Relaxed structures: YSc2InN4

A uniaxial stress strained YSc2InN4 along [110]. Positive strain is tensile. The atoms and the rest of the lattice relaxed, so that the only stress is the imposed one.

YSc2InN4 (I-4m2), relaxed in LDA (CP2K):
{"group": "I-4m2", "cell": {"a": 4.59, "c": 9.168}, "sites": [["In", "2d", 0, 0.5, 0.75], ["N", "4e", 0, 0, 0.2588], ["N", "4f", 0, 0.5, 0.0129], ["Sc", "2b", 0, 0, 0.5], ["Sc", "2c", 0, 0.5, 0.25], ["Y", "2a", 0, 0, 0]]}

YSc2InN4 (I-4m2), -1% uniaxial strain along [110], relaxed in PBEsol (VASP):
{"group": "F222", "cell": {"a": 6.48, "b": 6.557, "c": 9.266}, "sites": [["In", "4d", 0.25, 0.25, 0.75], ["N", "8g", 0, 0, 0.2585], ["N", "8h", 0.25, 0.25, 0.0124], ["Sc", "4b", 0, 0, 0.5], ["Sc", "4c", 0.25, 0.25, 0.25], ["Y", "4a", 0, 0, 0]]}

YSc2InN4 (I-4m2), -1% uniaxial strain along [110], relaxed in LDA (CP2K):
{"group": "F222", "cell": {"a": 6.426, "b": 6.503, "c": 9.192}, "sites": [["In", "4d", 0.25, 0.25, 0.75], ["N", "8g", 0, 0, 0.2587], ["N", "8h", 0.25, 0.25, 0.0133], ["Sc", "4b", 0, 0, 0.5], ["Sc", "4c", 0.25, 0.25, 0.25], ["Y", "4a", 0, 0, 0]]}

YSc2InN4 (I-4m2), -2% uniaxial strain along [110], relaxed in PBEsol (VASP):
{"group": "F222", "cell": {"a": 6.414, "b": 6.569, "c": 9.291}, "sites": [["In", "4d", 0.25, 0.25, 0.75], ["N", "8g", 0, 0, 0.2585], ["N", "8h", 0.25, 0.25, 0.0128], ["Sc", "4b", 0, 0, 0.5], ["Sc", "4c", 0.25, 0.25, 0.25], ["Y", "4a", 0, 0, 0]]}

YSc2InN4 (I-4m2), -2% uniaxial strain along [110], relaxed in LDA (CP2K):
{"group": "F222", "cell": {"a": 6.361, "b": 6.517, "c": 9.216}, "sites": [["In", "4d", 0.25, 0.25, 0.75], ["N", "8g", 0, 0, 0.2587], ["N", "8h", 0.25, 0.25, 0.0137], ["Sc", "4b", 0, 0, 0.5], ["Sc", "4c", 0.25, 0.25, 0.25], ["Y", "4a", 0, 0, 0]]}

YSc2InN4 (I-4m2), -3% uniaxial strain along [110], relaxed in PBEsol (VASP):
{"group": "F222", "cell": {"a": 6.349, "b": 6.583, "c": 9.315}, "sites": [["In", "4d", 0.25, 0.25, 0.75], ["N", "8g", 0, 0, 0.2585], ["N", "8h", 0.25, 0.25, 0.0133], ["Sc", "4b", 0, 0, 0.5], ["Sc", "4c", 0.25, 0.25, 0.25], ["Y", "4a", 0, 0, 0]]}

YSc2InN4 (I-4m2), -3% uniaxial strain along [110], relaxed in LDA (CP2K):
{"group": "F222", "cell": {"a": 6.296, "b": 6.531, "c": 9.238}, "sites": [["In", "4d", 0.25, 0.25, 0.75], ["N", "8g", 0, 0, 0.2587], ["N", "8h", 0.25, 0.25, 0.0141], ["Sc", "4b", 0, 0, 0.5], ["Sc", "4c", 0.25, 0.25, 0.25], ["Y", "4a", 0, 0, 0]]}

YSc2InN4 (I-4m2), -3% uniaxial strain along [110], other dimensions held, relaxed in PBEsol (VASP):
{"group": "F222", "cell": {"a": 6.349, "b": 6.545, "c": 9.241}, "sites": [["In", "4d", 0.25, 0.25, 0.75], ["N", "8g", 0, 0, 0.2585], ["N", "8h", 0.25, 0.25, 0.0128], ["Sc", "4b", 0, 0, 0.5], ["Sc", "4c", 0.25, 0.25, 0.25], ["Y", "4a", 0, 0, 0]]}

YSc2InN4 (I-4m2), -3% uniaxial strain along [110], other dimensions held, relaxed in LDA (CP2K):
{"group": "F222", "cell": {"a": 6.296, "b": 6.491, "c": 9.168}, "sites": [["In", "4d", 0.25, 0.25, 0.75], ["N", "8g", 0, 0, 0.2588], ["N", "8h", 0.25, 0.25, 0.0137], ["Sc", "4b", 0, 0, 0.5], ["Sc", "4c", 0.25, 0.25, 0.25], ["Y", "4a", 0, 0, 0]]}
